Relaxed structures: Ga2Al3NP4

In Ga2Al3NP4, one Ga atom in 6 (next to 4 P) was replaced by Zn, Cd or Sn. All runs used one cell of 30 atoms, in which the atoms and the lattice relaxed.

Zn substituting for Ga (next to 4 P) in Ga2Al3NP4 (Cm), 1 in 6, relaxed in PBEsol (VASP):
30
Lattice="6.1695 -5.4502 -0.0203 6.1695 5.4502 -0.0203 -4.5129 0 7.9694" pbc="T T T"
P 8.388 -1.814 0.53
P 8.388 1.814 0.53
P 2.2 0 0.55
Ga 2.743 -1.801 1.896
Ga 8.926 0 1.907
Ga 2.743 1.801 1.896
P 5.114 -1.83 2.033
P -1.064 0 2.038
P 5.114 1.83 2.033
Al 5.963 0 3.242
Al 5.96 -3.657 3.254
Al 5.96 3.657 3.254
N 1.684 -1.806 3.6
N 7.841 0 3.588
N 1.684 1.806 3.6
Al 2.096 -3.624 4.427
Al 2.111 0 4.42
Al 2.096 3.624 4.427
P 4.386 -3.636 5.035
P 4.395 0 5.03
P 4.386 3.636 5.035
Al 4.939 -1.821 6.39
Al -1.252 0 6.431
Al 4.939 1.821 6.39
P 1.08 -3.655 6.553
P 1.083 0 6.568
P 1.08 3.655 6.553
Ga 1.619 -1.843 7.899
Zn 7.787 0 7.899
Ga 1.619 1.843 7.899

Cd substituting for Ga (next to 4 P) in Ga2Al3NP4 (Cm), 1 in 6, relaxed in PBEsol (VASP):
30
Lattice="6.1841 -5.52 -0.0304 6.1841 5.52 -0.0304 -4.5366 0 7.9792" pbc="T T T"
P 8.415 -1.838 0.532
P 8.415 1.838 0.532
P 2.349 0 0.574
Ga 2.769 -1.837 1.892
Ga 8.916 0 1.887
Ga 2.769 1.837 1.892
P 5.148 -1.864 2.044
P 5.148 1.864 2.044
P -1.106 0 2.186
Al 5.96 0 3.226
Al 5.98 -3.688 3.269
Al 5.98 3.688 3.269
N 1.696 -1.819 3.586
N 7.837 0 3.574
N 1.696 1.819 3.586
Al 2.088 -3.669 4.389
Al 2.119 0 4.4
Al 2.088 3.669 4.389
P 4.367 -3.683 5.039
P 4.401 0 5.034
P 4.367 3.683 5.039
Al 4.893 -1.851 6.379
Al -1.253 0 6.407
Al 4.893 1.851 6.379
P 1.02 -3.58 6.479
P 1.02 3.58 6.479
P 1.092 0 6.562
Ga 1.615 -1.848 7.911
Cd 7.777 0 7.871
Ga 1.615 1.848 7.911

Sn substituting for Ga (next to 4 P) in Ga2Al3NP4 (Cm), 1 in 6, relaxed in PBEsol (VASP):
30
Lattice="6.1644 -5.5872 -0.0502 6.1644 5.5872 -0.0502 -4.5476 0 7.9475" pbc="T T T"
P 8.387 -1.868 0.5
P 8.387 1.868 0.5
P 2.357 0 0.56
Ga 8.843 0 1.814
Ga 2.744 -1.886 1.894
Ga 2.744 1.886 1.894
P 5.11 -1.866 2.013
P 5.11 1.866 2.013
P -1.114 0 2.196
Al 5.95 -3.691 3.228
Al 5.928 0 3.197
Al 5.95 3.691 3.228
N 7.814 0 3.524
N 1.672 -1.859 3.574
N 1.672 1.859 3.574
Al 2.078 -3.732 4.327
Al 2.078 3.732 4.327
Al 2.086 0 4.355
P 4.35 -3.727 5.005
P 4.37 0 5.002
P 4.35 3.727 5.005
Al 4.84 -1.865 6.314
Al -1.242 0 6.336
Al 4.84 1.865 6.314
P 1.02 -3.615 6.466
P 1.084 0 6.521
P 1.02 3.615 6.466
Sn 7.728 0 7.796
Ga 1.576 -1.827 7.862
Ga 1.576 1.827 7.862
